Relaxed structures: Y2ScInN4

In Y2ScInN4, a fraction x of the In atoms was replaced by Al. Every composition used one cell of 16 atoms with 2 of these sites, and the atoms and the lattice relaxed.

Y2ScAlN4 (Cm), relaxed in PBE (VASP):
{"group": "Cm", "cell": {"a": 10.814, "b": 3.24, "c": 5.843, "beta": 97.16}, "sites": [["Al", "2a", 0.2657, 0.5, 0.2926], ["N", "2a", 0.108, 0.5, 0.8341], ["N", "2a", 0.1361, 0, 0.3625], ["N", "2a", 0.362, 0, 0.1451], ["N", "2a", 0.3744, 0.5, 0.5947], ["Sc", "2a", 0.003, 0.5, 0.502], ["Y", "2a", 0.0021, 0, 0.0166], ["Y", "2a", 0.2486, 0, 0.7523]]}
